Relaxed structures: GeSb2S4

A second layer was laid on a sheet of GeSb2S4, in different stackings. The atoms and the in-plane lattice relaxed, and the threefold axis kept the layers from sliding.

A sheet of GeSb2S4, two layers, parallel, S over Ge, relaxed in rev-vdW-DF2 (VASP):
14
Lattice="-1.9232 -3.3311 0 3.8464 0 0 0 0 36.125" pbc="T T F"
S 0 -2.221 6.555
Sb 1.923 -1.11 8.022
S 0 0 9.873
Sb 0 -2.221 11.703
S 1.923 -1.11 13.212
Ge 0 0 15.408
S 0 -2.221 16.591
S 0 0 19.528
Sb 0 -2.221 20.995
S 1.923 -1.11 22.855
Sb 0 0 24.677
S 0 -2.221 26.189
Ge 1.923 -1.11 28.405
S 0 0 29.579

A sheet of GeSb2S4, two layers, parallel, S over a deeper S, relaxed in rev-vdW-DF2 (VASP):
14
Lattice="-1.9256 -3.3352 0 3.8511 0 0 0 0 36.125" pbc="T T F"
S 0 -2.223 6.698
Sb 1.926 -1.112 8.162
S 0 0 10.014
Sb 0 -2.223 11.838
S 1.926 -1.112 13.346
Ge 0 0 15.531
S 0 -2.223 16.714
S 1.926 -1.112 19.4
Sb 0 0 20.868
S 0 -2.223 22.727
Sb 1.926 -1.112 24.545
S 0 0 26.054
Ge 0 -2.223 28.262
S 1.926 -1.112 29.434

A sheet of GeSb2S4, two layers, turned 180°, S over Ge, relaxed in rev-vdW-DF2 (VASP):
14
Lattice="-1.9239 -3.3323 0 3.8478 0 0 0 0 36.125" pbc="T T F"
S 0 -2.222 6.633
Sb 1.924 -1.111 8.099
S 0 0 9.951
Sb 0 -2.222 11.778
S 1.924 -1.111 13.288
Ge 0 0 15.482
S 0 -2.222 16.666
S 0 0 19.452
Sb 1.924 -1.111 20.92
S 0 -2.222 22.784
Sb 0 0 24.603
S 1.924 -1.111 26.115
Ge 0 -2.222 28.324
S 0 0 29.498

A sheet of GeSb2S4, two layers, turned 180°, S over S, relaxed in rev-vdW-DF2 (VASP):
14
Lattice="-1.9222 -3.3294 0 3.8445 0 0 0 0 36.825" pbc="T T F"
S 0 -2.22 6.602
Sb 1.922 -1.11 8.071
S 0 0 9.92
Sb 0 -2.22 11.75
S 1.922 -1.11 13.258
Ge 0 0 15.451
S 0 -2.22 16.63
S 0 -2.22 20.183
Sb 0 0 21.654
S 1.922 -1.11 23.51
Sb 0 -2.22 25.335
S 0 0 26.847
Ge 1.922 -1.11 29.054
S 0 -2.22 30.229
